Computed properties of CuCd2GaSe4 (Pmn21)

CuCd2GaSe4 was modelled from AgCd2GaSe4 (Pmn21) by replacing Ag by Cu.

Method
Structure relaxed by HSE06 in the program VASP. Relaxed separately: r2SCAN (VASP) and the machine-learned potential PET-OMAD-S+D3(BJ).

Computing times, on virtual CPUs of a shared Intel Xeon server
Method | k-points | One run
HSE06 (VASP) | 2×2×2 | 8.6 min on 16 CPUs
r2SCAN (VASP) | 3×4×4 | 3.4 min on 16 CPUs
PET-OMAD-S+D3(BJ) | n/a | under 1 s on 1 CPU
One run is the wall time to compute the 16-atom cell from scratch, at fixed geometry with those k-points, plus any analysis of its bands, orbitals and charges, which differs between methods. Semilocal runs correct the energies, forces and stresses of HSE06 (VASP) for a coarse k-mesh, and a single run's time leaves them out.

The HSE06 k-mesh is coarse, which can put its gap about 0.1 eV off.

Structure
The crystal is orthorhombic (Pmn21). Its primitive cell in POSCAR format:
CuCd2GaSe4
1.0
8.2793 0 0
0 7.2157 0
0 0 6.8188
Ga Se Cu Cd
2 8 2 4
Direct
0 0.1688 0.4999
0.5 0.8312 0.9999
0 0.861 0.359
0.5 0.139 0.859
0 0.1523 0.8549
0.5 0.8477 0.3549
0.2485 0.3192 0.3945
0.2515 0.6808 0.8944
0.7515 0.3192 0.3945
0.7485 0.6808 0.8944
0 0.8422 0.9986
0.5 0.1578 0.4986
0.2476 0.6739 0.504
0.2524 0.3261 0.004
0.7524 0.6739 0.504
0.7476 0.3261 0.004

Properties
Property | HSE06 | r2SCAN | PET-OMAD-S+D3(BJ)
Band gap (eV) | 1.38 | 0.60 | n/a
Formation energy (eV/atom) | −0.683 | −0.647 | −0.420
Volume per atom (Å³) | 25.46 | 25.23 | 23.80
Bulk modulus (GPa) | n/a | n/a | 63

In HSE06 the gap is direct; the valence edge is mainly Se p and Cu d. Local-orbital LDA in the program SIESTA disagrees on the band gap, giving 0.16 eV. PBEsol in the program VASP disagrees on the band gap, giving 0.18 eV.

Stability
At 0 K, PET-OMAD-S+D3(BJ) finds no imaginary vibration in a supercell of 32 atoms.